Computed properties of Mn4PdPt (Amm2)

Mn4PdPt was modelled from Co4PdNi (Amm2; itself made from Co by substitution) by replacing Co by Mn, then replacing Ni by Pt.

VASP relaxed the cell in PBEsol, with PBE PAW potentials (Mn_pv, Pd, Pt), a 500 eV cutoff, Gaussian smearing of 0.1 eV. That geometry also served for TASK (VASP) and r2SCAN (GPAW). A copy was also relaxed with the machine-learned potential MACE-MPA-0.

Computing times, on virtual CPUs of a shared Intel Xeon server
Method | k-points | One run
PBEsol (VASP) | 15×10×15 | not given
TASK (VASP) | 15×10×15 | not given
r2SCAN (GPAW) | 15×10×15 | 91 min on 8 CPUs
MACE-MPA-0 | n/a | under 1 s on 1 CPU
PBEsol+DMFT (w2dynamics) | 14×8×14 | not given
One run is the wall time to compute the 6-atom cell from scratch, at fixed geometry with those k-points, plus any analysis of its bands, orbitals and charges, which differs between methods. DMFT's k-points and times are for primitive cells, which can have fewer atoms, and one run covers its bands and all the iterations of its loop.

The formation energy's elemental references include antiferromagnetic fcc Mn. TASK is a meta-GGA for band gaps, whose exchange depends strongly on the kinetic energy density, with LDA correlation. The density of states is a broadened average over interpolated bands, and can be 20% or more from the value at the Fermi level itself. The spins were started parallel, and another order may lie lower. A review of the runs doubts the spin moment per atom, formation energy and density of states from r2SCAN (GPAW), as the run may have ended in a false, metastable or unconverged electronic or spin state.

The crystal is orthorhombic, Amm2 (No. 38), with a = 4.235 Å, b = 2.639 Å, c = 13.545 Å. Its sites are Mn 2a (0, 0, 0.4333), 2b (1/2, 0, 0.8860), 2a (0, 0, 0.7818), 2b (1/2, 0, 0.2321); Pt 2b (1/2, 0, 0.5500); Pd 2a (0, 0, 0.1168).

Property | Method and value
Formation energy (eV/atom) | MACE-MPA-0 gives −0.042
Spin moment per atom (μB) | TASK gives 2.64, r2SCAN gives 2.46
Volume per atom (Å³) | MACE-MPA-0 gives 13.56
Bulk modulus (GPa) | MACE-MPA-0 gives 90
Density of states at E_F (states/eV per atom) | TASK gives 0.35, r2SCAN gives 0.91

Dynamical mean-field theory (PBEsol+DMFT in w2dynamics; U = 6 eV and J = 0.76 eV on Mn d; U = 5.1 eV and J = 0.7 eV on Pd d) describes the paramagnet at 600 K. Such results depend on U and J. The paramagnet is a bad metal, in which d electrons of Mn scatter too strongly to form quasiparticles, so it has no mass enhancement. It has unscreened d moments of up to 2.6 μB.

At 0 K, MACE-MPA-0 finds no imaginary vibration in a supercell of 48 atoms.